Relaxed structures: WMoSi4C6

In WMoSi4C6, every Mo atom was replaced by V, Cr, Nb or Ta. Each began in the structure of WMoSi4C6, and the atoms and the lattice relaxed within its symmetry.

WMoSi4C6 (P3m1), relaxed in PBEsol (VASP):
{"group": "P3m1", "cell": {"a": 3.088, "c": 16.161}, "sites": [["C", "1a", 0, 0, 0.221], ["C", "1a", 0, 0, 0.5317], ["C", "1b", "1/3", "2/3", 0.3758], ["C", "1b", "1/3", "2/3", 0.8749], ["C", "1c", "2/3", "1/3", 0.031], ["C", "1c", "2/3", "1/3", 0.7198], ["Mo", "1a", 0, 0, 0.6622], ["Si", "1a", 0, 0, 0.3396], ["Si", "1b", "1/3", "2/3", 0.4957], ["Si", "1b", "1/3", "2/3", 0.9944], ["Si", "1c", "2/3", "1/3", 0.8383], ["W", "1c", "2/3", "1/3", 0.1617]]}

WVSi4C6 (P3m1), relaxed in PBEsol (VASP):
{"group": "P3m1", "cell": {"a": 3.086, "c": 15.873}, "sites": [["C", "1a", 0, 0, 0.2224], ["C", "1a", 0, 0, 0.5381], ["C", "1b", "1/3", "2/3", 0.3801], ["C", "1b", "1/3", "2/3", 0.8701], ["C", "1c", "2/3", "1/3", 0.0291], ["C", "1c", "2/3", "1/3", 0.7116], ["Si", "1a", 0, 0, 0.3429], ["Si", "1b", "1/3", "2/3", 0.5021], ["Si", "1b", "1/3", "2/3", 0.9913], ["Si", "1c", "2/3", "1/3", 0.832], ["V", "1a", 0, 0, 0.6645], ["W", "1c", "2/3", "1/3", 0.162]]}

WNbSi4C6 (P3m1), relaxed in PBEsol (VASP):
{"group": "P3m1", "cell": {"a": 3.118, "c": 16.171}, "sites": [["C", "1a", 0, 0, 0.2202], ["C", "1a", 0, 0, 0.5296], ["C", "1b", "1/3", "2/3", 0.3746], ["C", "1b", "1/3", "2/3", 0.8757], ["C", "1c", "2/3", "1/3", 0.0312], ["C", "1c", "2/3", "1/3", 0.7216], ["Nb", "1a", 0, 0, 0.6634], ["Si", "1a", 0, 0, 0.3388], ["Si", "1b", "1/3", "2/3", 0.4946], ["Si", "1b", "1/3", "2/3", 0.9952], ["Si", "1c", "2/3", "1/3", 0.8396], ["W", "1c", "2/3", "1/3", 0.1618]]}

WTaSi4C6 (P3m1), relaxed in PBEsol (VASP):
{"group": "P3m1", "cell": {"a": 3.121, "c": 16.16}, "sites": [["C", "1a", 0, 0, 0.2201], ["C", "1a", 0, 0, 0.5298], ["C", "1b", "1/3", "2/3", 0.3746], ["C", "1b", "1/3", "2/3", 0.8755], ["C", "1c", "2/3", "1/3", 0.0311], ["C", "1c", "2/3", "1/3", 0.7214], ["Si", "1a", 0, 0, 0.3389], ["Si", "1b", "1/3", "2/3", 0.4947], ["Si", "1b", "1/3", "2/3", 0.9952], ["Si", "1c", "2/3", "1/3", 0.8395], ["Ta", "1a", 0, 0, 0.6635], ["W", "1c", "2/3", "1/3", 0.1619]]}
